Ag2Cu3 (P4/mmm)

The starting structure is a calculated one from the Open Quantum Materials Database.

Our DFT code relaxed the cell in r2SCAN, with our DFT code's soft PAW datasets, plane waves to 500 eV, Gaussian smearing of 0.1 eV. That geometry also served for the hybrid HISS (our DFT code). A copy was also relaxed with PBEsol (our DFT code) and the machine-learned potential PET-OMAD-S.

Computing times, on virtual CPUs of a shared AMD EPYC server
Method | k-points | One run
r2SCAN (our DFT code) | 12×12×2 | 83 s on 1 CPU
r2SCAN (VASP) | 12×12×2 | not given
PBEsol (our DFT code) | 12×12×2 | 58 s on 1 CPU
r2SCAN (our DFT code, second run) | 12×12×2 | 50 s on 1 CPU
HSE06 (our DFT code) | 11×11×2 | 46 s on 8 CPUs
HISS (our DFT code) | 11×11×2 | 67 s on 8 CPUs
PET-OMAD-S | n/a | under 1 s on 1 CPU
One run is the wall time to compute the 10-atom cell from scratch, at fixed geometry with those k-points, plus any analysis of its bands, orbitals and charges, which differs between methods.

HISS tends to make a metal's bands too wide and its moments too large, so a GGA is often nearer to measurement. HISS is a doubly range-separated hybrid on PBE, with exact exchange only at middle range. The density of states is a broadened average over interpolated bands, and can be 20% or more from the value at the Fermi level itself.

The crystal is tetragonal (P4/mmm). Its primitive cell in fractional coordinates:
a, b, c = 2.826, 2.826, 17.294 Å; α, β, γ = 90°, 90°, 90°
Cu 0 0 0
Cu 0.5 0.5 0.5
Cu 0 0 0.1673
Cu 0 0 0.8327
Cu 0.5 0.5 0.0837
Cu 0.5 0.5 0.9163
Ag 0 0 0.3957
Ag 0 0 0.6043
Ag 0.5 0.5 0.2722
Ag 0.5 0.5 0.7278

Property | r2SCAN | PBEsol | PET-OMAD-S | HISS
Formation energy (eV/atom) | 0.068 | 0.060 | 0.055 | n/a
Volume per atom (Å³) | 13.81 | 13.49 | 13.48 | n/a
Bulk modulus (GPa) | n/a | 142 | 134 | n/a
Density of states at E_F (states/eV per atom) | 0.29 | 0.30 | n/a | 0.22
Highest phonon at Γ (cm⁻¹) | n/a | 243 | 240 | n/a

It has no band gap in r2SCAN. It has none in HSE06 or HISS either.

At 0 K, PBEsol finds no imaginary vibration at the zone centre. In r2SCAN it is unstable against its elements.